Relaxed structures: Ti4LiCu

In Ti4LiCu, a fraction x of the Li atoms was replaced by Pt. Every composition used one cell of 12 atoms with 2 of these sites, and the atoms and the lattice relaxed.

Ti4LiCu (started in Cmmm), relaxed in BEEF-vdW (VASP):
{"group": "P2/m", "cell": {"a": 4.123, "b": 4.135, "c": 5.987, "beta": 110.1}, "sites": [["Cu", "1e", 0.5, 0.5, 0], ["Li", "1a", 0, 0, 0], ["Ti", "2m", 0.3317, 0, 0.6635], ["Ti", "2n", 0.1657, 0.5, 0.3312]]}

Ti4LiCu (Cmmm), relaxed in r2SCAN+SOC (our DFT code):
{"group": "Cmmm", "cell": {"a": 4.127, "b": 10.99, "c": 4.152}, "sites": [["Cu", "2c", 0, 0.5, 0.5], ["Li", "2a", 0, 0, 0], ["Ti", "4i", 0, 0.3332, 0], ["Ti", "4j", 0, 0.1637, 0.5]]}

Ti8LiPtCu2 (C2/m), relaxed in PBEsol (our DFT code) (doubtful: it relaxed to a cell whose proportions differ from the given one's by over 8%):
{"group": "C2/m", "cell": {"a": 8.345, "b": 8.361, "c": 5.617, "beta": 111.64}, "sites": [["Cu", "4e", 0.25, 0.25, 0], ["Li", "2b", 0, 0.5, 0], ["Pt", "2a", 0, 0, 0], ["Ti", "4i", 0.1671, 0.5, 0.6743], ["Ti", "4i", 0.1697, 0, 0.6733], ["Ti", "8j", 0.0816, 0.2516, 0.3252]]}

Ti8LiPtCu2 (C2/m), relaxed in BEEF-vdW (VASP):
{"group": "C2/m", "cell": {"a": 8.396, "b": 8.408, "c": 5.789, "beta": 111.1}, "sites": [["Cu", "4e", 0.25, 0.25, 0], ["Li", "2b", 0, 0.5, 0], ["Pt", "2a", 0, 0, 0], ["Ti", "4i", 0.1665, 0.5, 0.6704], ["Ti", "4i", 0.1691, 0, 0.6722], ["Ti", "8j", 0.0824, 0.2511, 0.3281]]}

Ti8LiPtCu2 (C2/m), relaxed in r2SCAN+SOC (our DFT code):
{"group": "C2/m", "cell": {"a": 8.423, "b": 8.438, "c": 5.652, "beta": 111.71}, "sites": [["Cu", "4e", 0.25, 0.25, 0], ["Li", "2b", 0, 0.5, 0], ["Pt", "2a", 0, 0, 0], ["Ti", "4i", 0.1675, 0.5, 0.6748], ["Ti", "4i", 0.1696, 0, 0.6748], ["Ti", "8j", 0.0815, 0.2512, 0.3243]]}

Ti8LiPtCu2 (C2/m), relaxed in HSE06 (our DFT code):
{"group": "C2/m", "cell": {"a": 8.267, "b": 8.277, "c": 5.855, "beta": 110.48}, "sites": [["Cu", "4e", 0.25, 0.25, 0], ["Li", "2b", 0, 0.5, 0], ["Pt", "2a", 0, 0, 0], ["Ti", "4i", 0.1668, 0.5, 0.6656], ["Ti", "4i", 0.1671, 0, 0.6725], ["Ti", "8j", 0.0834, 0.2491, 0.3312]]}

Ti4PtCu (Cmmm), relaxed in r2SCAN (our DFT code):
{"group": "Cmmm", "cell": {"a": 4.314, "b": 10.057, "c": 4.309}, "sites": [["Cu", "2c", 0, 0.5, 0.5], ["Pt", "2a", 0, 0, 0], ["Ti", "4i", 0, 0.3376, 0], ["Ti", "4j", 0, 0.1623, 0.5]]}

Ti4PtCu (Cmmm), relaxed in PBEsol (our DFT code) (doubtful: it relaxed to a cell whose proportions differ from the given one's by over 8%):
{"group": "Cmmm", "cell": {"a": 4.319, "b": 9.807, "c": 4.308}, "sites": [["Cu", "2c", 0, 0.5, 0.5], ["Pt", "2a", 0, 0, 0], ["Ti", "4i", 0, 0.3368, 0], ["Ti", "4j", 0, 0.1623, 0.5]]}

Ti4PtCu (started in Cmmm), relaxed in BEEF-vdW (VASP):
{"group": "P2/m", "cell": {"a": 4.354, "b": 4.346, "c": 5.493, "beta": 113.34}, "sites": [["Cu", "1e", 0.5, 0.5, 0], ["Pt", "1a", 0, 0, 0], ["Ti", "2m", 0.3364, 0, 0.6728], ["Ti", "2n", 0.1635, 0.5, 0.3268]]}

Ti4PtCu (Cmmm), relaxed in r2SCAN+SOC (our DFT code):
{"group": "Cmmm", "cell": {"a": 4.326, "b": 9.986, "c": 4.319}, "sites": [["Cu", "2c", 0, 0.5, 0.5], ["Pt", "2a", 0, 0, 0], ["Ti", "4i", 0, 0.3376, 0], ["Ti", "4j", 0, 0.1621, 0.5]]}

Ti4PtCu (started in Cmmm), relaxed in HSE06 (our DFT code):
{"group": "P2/m", "cell": {"a": 4.25, "b": 4.25, "c": 5.594, "beta": 112.31}, "sites": [["Cu", "1e", 0.5, 0.5, 0], ["Pt", "1a", 0, 0, 0], ["Ti", "2m", 0.337, 0, 0.6742], ["Ti", "2n", 0.1639, 0.5, 0.3276]]}
